Relaxed structures: SnGe2SiO8

One point defect at a time was put into SnGe2SiO8: O vacancy (site 3 of 4); Ge vacancy (site 2 of 2). The perfect cell has 36 atoms. Its lattice was held, and the atoms relaxed.

A neutral O vacancy (site 3 of 4) in SnGe2SiO8 (Imm2), 36-atom cell, relaxed in r2SCAN (VASP):
35
Lattice="-6.238 0 0 0 -6.356 0 3.119 -3.178 8.7524" pbc="T T T"
O -1.315 -3.178 0.042
O -3.219 -4.316 1.312
O -3.219 -2.04 1.312
Ge 0.048 -3.178 1.378
Sn -3.138 -6.356 1.472
O -0.011 -5.188 1.521
O -0.011 -1.168 1.521
O -4.976 -3.178 2.815
O -1.28 -3.178 2.76
Si -0.006 -6.356 2.938
Ge -3.134 -3.178 2.891
O -4.409 -6.356 3.025
O -1.845 -6.356 3.017
O 0.02 -7.513 4.298
O 0.02 -5.199 4.298
Ge -3.137 -6.356 4.44
O -3.127 -4.356 4.447
Sn -0.034 -3.178 4.353
O -3.127 -2 4.447
O -1.809 -6.356 5.739
Ge 0.067 -6.356 5.812
O 1.914 -6.356 5.857
Si -3.137 -3.178 5.868
O -1.301 -3.178 5.923
O 1.259 -3.178 5.928
O -3.134 -8.375 7.226
O -3.134 -4.337 7.226
Ge -0.024 -3.178 7.296
O -0.075 -7.524 7.389
O -0.075 -5.188 7.389
Sn -2.829 -6.356 7.477
Si 0.17 -6.356 8.743
O -1.282 -3.178 8.657
O 1.24 -3.178 8.657
Ge 3.099 -3.178 8.73

A neutral O vacancy (site 3 of 4) in SnGe2SiO8 (Imm2), 36-atom cell, relaxed in PBEsol (VASP):
35
Lattice="-6.2533 0 0 0 -6.3711 0 3.1267 -3.1855 8.7777" pbc="T T T"
O -1.312 -3.186 0.039
O -3.234 -4.325 1.316
O -3.234 -2.046 1.316
Ge 0.037 -3.186 1.388
Sn -3.144 -6.371 1.477
O -0.011 -5.201 1.525
O -0.011 -1.17 1.525
O -4.994 -3.186 2.822
O -1.285 -3.186 2.771
Si -0.005 -6.371 2.942
Ge -3.146 -3.186 2.9
O -4.418 -6.371 3.033
O -1.849 -6.371 3.027
O 0.025 -7.53 4.308
O 0.025 -5.212 4.308
Sn -0.036 -3.186 4.369
Ge -3.145 -6.371 4.454
O -3.136 -4.364 4.46
O -3.136 -2.007 4.46
O -1.809 -6.371 5.751
Ge 0.076 -6.371 5.827
O 1.928 -6.371 5.88
Si -3.146 -3.186 5.882
O -1.305 -3.186 5.941
O 1.259 -3.186 5.946
O -3.145 -8.395 7.246
O -3.145 -4.347 7.246
Ge -0.026 -3.186 7.317
O -0.08 -7.541 7.41
O -0.08 -5.202 7.41
Sn -2.81 -6.371 7.505
O -1.283 -3.186 8.683
O 1.241 -3.186 8.682
Si 0.166 -6.371 8.766
Ge 3.106 -3.186 8.752

A neutral Ge vacancy (site 2 of 2) in SnGe2SiO8 (Imm2), 36-atom cell, spin-polarized, relaxed in r2SCAN (VASP):
35
Lattice="-6.238 0 0 0 -6.356 0 3.119 -3.178 8.7524" pbc="T T T"
Si -3.132 -3.151 0.031
O -4.975 -3.126 0.116
O -1.289 -3.126 0.116
O -3.132 -4.31 1.379
Ge -0.013 -2.832 1.45
O -3.132 -2.002 1.386
Sn -3.132 -6.33 1.455
O -0.013 -1.077 1.698
O -0.013 -5.104 1.817
O -4.994 -3.173 2.8
O -1.271 -3.173 2.8
Ge -3.132 -3.168 2.883
O -4.403 -6.358 3.048
O -1.861 -6.358 3.048
Si -0.013 -6.383 3.024
O -0.013 -7.522 4.373
Ge -3.132 -6.354 4.394
O -0.013 -5.217 4.376
O -3.132 -4.363 4.406
Sn -0.013 -3.197 4.362
O -3.132 -2.012 4.418
O -1.882 -6.385 5.778
O 1.856 -6.385 5.778
Si -3.132 -3.206 5.806
Ge -0.013 -6.364 5.874
O -1.299 -3.178 5.897
O 1.272 -3.178 5.897
O -3.132 -4.466 6.993
O -3.132 -8.531 7.152
Ge -0.013 -3.201 7.273
O -0.013 -7.508 7.386
Sn -3.132 -6.555 7.352
O -0.013 -5.174 7.364
O -1.247 -3.163 8.606
O 1.22 -3.163 8.606

A neutral Ge vacancy (site 2 of 2) in SnGe2SiO8 (Imm2), 36-atom cell, spin-polarized, relaxed in PBEsol (VASP):
35
Lattice="-6.2533 0 0 0 -6.3711 0 3.1267 -3.1855 8.7777" pbc="T T T"
Si -3.14 -3.172 0.032
O -4.984 -3.151 0.118
O -1.296 -3.151 0.118
Sn -3.14 -6.361 1.433
O -3.14 -4.333 1.382
O -3.14 -2.023 1.395
Ge -0.013 -2.935 1.459
O -0.013 -1.139 1.723
O -0.013 -5.122 1.806
O -5.003 -3.203 2.82
O -1.277 -3.203 2.82
Ge -3.14 -3.189 2.905
O -4.415 -6.372 3.037
O -1.865 -6.372 3.037
Si -0.013 -6.397 3.012
O -0.013 -7.546 4.378
Ge -3.14 -6.371 4.392
O -0.013 -5.238 4.384
O -3.14 -4.371 4.426
Sn -0.013 -3.213 4.388
O -3.14 -2.017 4.428
O -1.88 -6.388 5.774
O 1.853 -6.388 5.774
Ge -0.013 -6.387 5.885
Si -3.14 -3.204 5.854
O -1.303 -3.194 5.927
O 1.276 -3.194 5.927
O -3.14 -8.429 7.128
O -3.14 -4.386 7.097
Ge -0.013 -3.199 7.312
O -0.013 -7.537 7.41
Sn -3.14 -6.423 7.354
O -0.013 -5.199 7.396
O -1.288 -3.183 8.622
O 1.261 -3.183 8.622
